Orthorhombic Dy3EuZn5Si6 from first principles

The starting structure is that of Dy4Zn5Ge6 (Cmc21), with the Dy on one of its sites replaced by Eu, and Ge replaced by Si.

Method
VASP relaxed the atoms and the lattice in PBE+U, with PBE PAW potentials (Si, Zn, Eu, Dy_3), a 520 eV cutoff, Gaussian smearing of 0.1 eV, U = 6 eV on Eu f and 6×6×2 k-points along the computed cell's own vectors. The spins are collinear and spin–orbit coupling is left out, so no moment has an orbital part. An atom's moment is the part within a sphere round it, so the atoms' moments needn't add up to the cell's. In a test, a search of spin orders like the one below ended with antiparallel spins for three in four known antiferromagnets, and with parallel ones for seven in eight ferromagnets.

Computing times, on virtual CPUs of a shared Intel Xeon server
Method | k-points | Work | Runs | Total CPU time
PBE+U (VASP) | 6×6×2 | 1 cell of 30 atoms, relaxed | 6 | 75 h
A total includes any relaxation, mostly from another method's geometry, and further runs for band edges, spin states, other properties or references, whose cells and meshes can differ.

The 4f electrons of Dy are frozen in the core, as in Dy³⁺, so no computed moment includes theirs. By Hund's rules the free ion has 10 μB, from spin and orbit together, and a crystal's field can lower that. The PBE+U formation energy is against the pure elements, each relaxed by the same method, and has no fitted corrections. In a test on known compounds, such values lay typically 0.05 eV per atom from measured enthalpies, and over 0.18 in one case of ten. It doesn't show whether the crystal is stable against other compounds.

Structure
The crystal is orthorhombic (Cmc21). Its 30-atom cell in extended XYZ format, in Å:
30
Lattice="-4.1882 0 0 -2.0941 9.2936 0 0 0 -15.2511" pbc="T T T"
Si -2.094 5.233 -7.664
Si -4.188 4.06 -0.039
Si -2.094 1.269 -13.1
Si -4.188 8.025 -5.475
Si -2.094 5.176 -11.761
Si -4.188 4.118 -4.136
Si -4.188 8.297 -13.804
Si -2.094 0.997 -6.179
Si -4.188 8.099 -9.683
Si -2.094 1.195 -2.057
Si -2.094 7.233 -2.246
Si -4.188 2.061 -9.871
Zn -2.094 2.836 -15.087
Zn -4.188 6.458 -7.462
Zn -2.094 3.72 -9.726
Zn -4.188 5.574 -2.101
Zn -4.188 6.525 -11.94
Zn -2.094 2.769 -4.315
Zn -2.094 6.56 -9.738
Zn -4.188 2.734 -2.112
Zn -2.094 1.23 -8.811
Zn -4.188 8.064 -1.186
Eu -2.094 6.149 -14.626
Eu -4.188 3.145 -7
Dy -2.094 8.987 -11.647
Dy -4.188 0.307 -4.022
Dy -2.094 6.004 -4.841
Dy -4.188 3.29 -12.467
Dy -2.094 8.681 -7.625
Dy -4.188 0.613 -15.251

Spin moments in μB, without the 4f electrons of Dy, in the same order of atoms:
PBE+U: 0.01 −0.01 0.00 0.00 0.00 0.00 −0.01 0.01 0.00 0.00 0.00 0.00 0.00 0.00 0.00 0.00 0.00 0.00 0.00 0.00 0.00 0.00 6.69 −6.69 0.00 0.00 0.00 0.00 0.00 0.00

Results
Property | Method and value
Net spin moment of the 30-atom cell, without the 4f electrons of Dy | PBE+U gives 0.00 μB
Formation energy | PBE+U gives −0.447 eV/atom
Volume | PBE+U gives 19.79 Å³ per atom

In PBE+U the state given has antiparallel spins that cancel, and no gap or one of under 0.1 eV. Its spins started with sizes of 7 μB on Eu. The crystal was first relaxed from a start with parallel spins, and one other pattern of signs was then tried at that geometry. That lay 2 meV per atom of Eu below the first state, so it was relaxed in its turn and is the one given. The first had parallel spins, with a net moment of 14.02 μB for this cell. So small a difference leaves the true order open. The relaxation kept the symmetry of the atoms and their starting spins. Any distortions of under 0.02 Å were then averaged out.